Relaxed structures: IrMnTe4

In IrMnTe4, every Ir atom was replaced by Nb, Ru, Ta or Pt. Each began in the structure of IrMnTe4, and the atoms and the lattice relaxed within its symmetry.

IrMnTe4 (P2/m), spin-polarized, relaxed in rVV10:
{"group": "P2/m", "cell": {"a": 5.733, "b": 4.012, "c": 6.875, "beta": 90.01}, "sites": [["Ir", "1f", 0, 0.5, 0.5], ["Mn", "1a", 0, 0, 0], ["Te", "2m", 0.2516, 0, 0.6622], ["Te", "2n", 0.2514, 0.5, 0.1661]]}

NbMnTe4 (P2/m), spin-polarized, unstable to distortion according to a learned potential, relaxed in rVV10:
{"group": "P2/m", "cell": {"a": 6.523, "b": 3.823, "c": 6.726, "beta": 90.28}, "sites": [["Mn", "1a", 0, 0, 0], ["Nb", "1f", 0, 0.5, 0.5], ["Te", "2m", 0.2658, 0, 0.3246], ["Te", "2n", 0.2501, 0.5, 0.8412]]}

RuMnTe4 (P2/m), spin-polarized, unstable to distortion according to a learned potential, relaxed in rVV10:
{"group": "P2/m", "cell": {"a": 5.983, "b": 3.922, "c": 6.641, "beta": 90.67}, "sites": [["Mn", "1a", 0, 0, 0], ["Ru", "1f", 0, 0.5, 0.5], ["Te", "2m", 0.2542, 0, 0.6633], ["Te", "2n", 0.2531, 0.5, 0.1657]]}

TaMnTe4 (P2/m), spin-polarized, unstable to distortion according to a learned potential, relaxed in rVV10:
{"group": "P2/m", "cell": {"a": 6.567, "b": 3.839, "c": 6.712, "beta": 90.24}, "sites": [["Mn", "1a", 0, 0, 0], ["Ta", "1f", 0, 0.5, 0.5], ["Te", "2m", 0.2626, 0, 0.3267], ["Te", "2n", 0.2494, 0.5, 0.8388]]}

PtMnTe4 (P2/m), spin-polarized, not the ground state, relaxed in rVV10:
{"group": "P2/m", "cell": {"a": 5.692, "b": 4.034, "c": 7.002, "beta": 90.16}, "sites": [["Mn", "1a", 0, 0, 0], ["Pt", "1f", 0, 0.5, 0.5], ["Te", "2m", 0.2507, 0, 0.3293], ["Te", "2n", 0.2537, 0.5, 0.837]]}

NbMnTe4 (P2/m), held on the lattice of IrMnTe4, spin-polarized, relaxed in r2SCAN+rVV10:
{"group": "P2/m", "cell": {"a": 5.602, "b": 3.974, "c": 6.833, "beta": 90.46}, "sites": [["Mn", "1a", 0, 0, 0], ["Nb", "1f", 0, 0.5, 0.5], ["Te", "2m", 0.2855, 0, 0.3348], ["Te", "2n", 0.2593, 0.5, 0.8436]]}

NbMnTe4 (P2/m), held on the lattice of IrMnTe4, spin-polarized, relaxed in rVV10:
{"group": "P2/m", "cell": {"a": 5.733, "b": 4.012, "c": 6.875, "beta": 90.01}, "sites": [["Mn", "1a", 0, 0, 0], ["Nb", "1f", 0, 0.5, 0.5], ["Te", "2m", 0.2821, 0, 0.6726], ["Te", "2n", 0.258, 0.5, 0.1556]]}
